Relaxed structures: Zr3CoSi3

In Zr3CoSi3, every Co atom was replaced by Ru or Pd. Each began in the structure of Zr3CoSi3, and the atoms and the lattice relaxed within its symmetry.

Zr3CoSi3 (C2/m), relaxed in PBEsol (Quantum ESPRESSO):
{"group": "C2/m", "cell": {"a": 9.882, "b": 3.814, "c": 12.746, "beta": 110.49}, "sites": [["Co", "4i", 0.2391, 0.5, 0.4133], ["Si", "4i", 0.0408, 0.5, 0.239], ["Si", "4i", 0.1147, 0.5, 0.0757], ["Si", "4i", 0.1334, 0.5, 0.5481], ["Zr", "4i", 0.0216, 0, 0.3794], ["Zr", "4i", 0.1062, 0, 0.9198], ["Zr", "4i", 0.2465, 0, 0.2276]]}

Zr3RuSi3 (C2/m), relaxed in PBEsol (Quantum ESPRESSO):
{"group": "C2/m", "cell": {"a": 9.996, "b": 3.914, "c": 12.852, "beta": 110.35}, "sites": [["Ru", "4i", 0.2382, 0.5, 0.4107], ["Si", "4i", 0.0363, 0.5, 0.2346], ["Si", "4i", 0.1154, 0.5, 0.0736], ["Si", "4i", 0.1295, 0.5, 0.5498], ["Zr", "4i", 0.0188, 0, 0.3757], ["Zr", "4i", 0.1052, 0, 0.9204], ["Zr", "4i", 0.2419, 0, 0.2239]]}

Zr3PdSi3 (C2/m), relaxed in PBEsol (Quantum ESPRESSO):
{"group": "C2/m", "cell": {"a": 10.097, "b": 3.878, "c": 12.873, "beta": 110.0}, "sites": [["Pd", "4i", 0.2362, 0.5, 0.4023], ["Si", "4i", 0.0267, 0.5, 0.229], ["Si", "4i", 0.1134, 0.5, 0.0753], ["Si", "4i", 0.122, 0.5, 0.5456], ["Zr", "4i", 0.0134, 0, 0.3719], ["Zr", "4i", 0.1096, 0, 0.9228], ["Zr", "4i", 0.244, 0, 0.2238]]}
